Relaxed structures: LiNiZn2

The amount of W in LiNiZn2 was varied, by putting it in place of one Li atom in cells of 32 and 16 atoms. In each cell the atoms and the lattice relaxed.

W substituting for Li in LiNiZn2 (Fm-3m), 12.5% W, relaxed in PBEsol (VASP):
{"group": "Fm-3m", "cell": {"a": 11.596}, "sites": [["Li", "4b", 0, 0, 0.5], ["Li", "24d", 0, 0.25, 0.25], ["Ni", "8c", 0.25, 0.25, 0.25], ["Ni", "24e", 0, 0, 0.2419], ["W", "4a", 0, 0, 0], ["Zn", "32f", 0.1231, 0.1231, 0.3769], ["Zn", "32f", 0.1305, 0.1305, 0.1305]]}

W substituting for Li in LiNiZn2 (Fm-3m), 25% W, relaxed in PBEsol (VASP):
{"group": "Pm-3m", "cell": {"a": 5.813}, "sites": [["Li", "3c", 0, 0.5, 0.5], ["Ni", "1b", 0.5, 0.5, 0.5], ["Ni", "3d", 0, 0, 0.5], ["W", "1a", 0, 0, 0], ["Zn", "8g", 0.2574, 0.2574, 0.2574]]}
